Relaxed structures: TiMoN2

The amount of O in TiMoN2 was varied, by putting it in place of one N atom (site 2 of 4) in cells of 32 and 8 atoms. In each cell the atoms and the lattice relaxed.

O substituting for N (site 2 of 4) in TiMoN2 (P3m1), 6.25% O, spin-polarized, relaxed in PBE (Quantum ESPRESSO):
{"group": "P3m1", "cell": {"a": 5.745, "c": 11.139}, "sites": [["Mo", "1c", "2/3", "1/3", 0.4957], ["Mo", "1c", "2/3", "1/3", 0.7536], ["Mo", "3d", 0.166, 0.332, 0.7533], ["Mo", "3d", 0.1755, 0.3511, 0.4982], ["N", "1a", 0, 0, 0.1241], ["N", "1b", "1/3", "2/3", 0.6303], ["N", "1b", "1/3", "2/3", 0.8766], ["N", "3d", 0.0004, 0.5002, 0.3702], ["N", "3d", 0.0013, 0.5006, 0.1229], ["N", "3d", 0.3327, 0.1664, 0.6307], ["N", "3d", 0.3334, 0.1667, 0.8774], ["O", "1a", 0, 0, 0.3688], ["Ti", "1c", "2/3", "1/3", 0.0041], ["Ti", "1c", "2/3", "1/3", 0.2469], ["Ti", "3d", 0.1663, 0.3327, 0.0029], ["Ti", "3d", 0.168, 0.3359, 0.2444]]}

O substituting for N (site 2 of 4) in TiMoN2 (P3m1), 25% O, spin-polarized, relaxed in PBE (Quantum ESPRESSO):
8
Lattice="1.4305 -2.4777 0 -2.861 0 0 0 0 -11.2644" pbc="T T T"
N -1.447 -0.815 -9.878
Mo 1.414 -2.467 -8.5
N -1.447 -0.815 -7.076
Mo 1.414 -2.467 -5.693
O -0.016 -1.641 -4.091
Ti 1.414 -2.467 -2.708
N -0.016 -1.641 -1.385
Ti 1.414 -2.467 -0.021
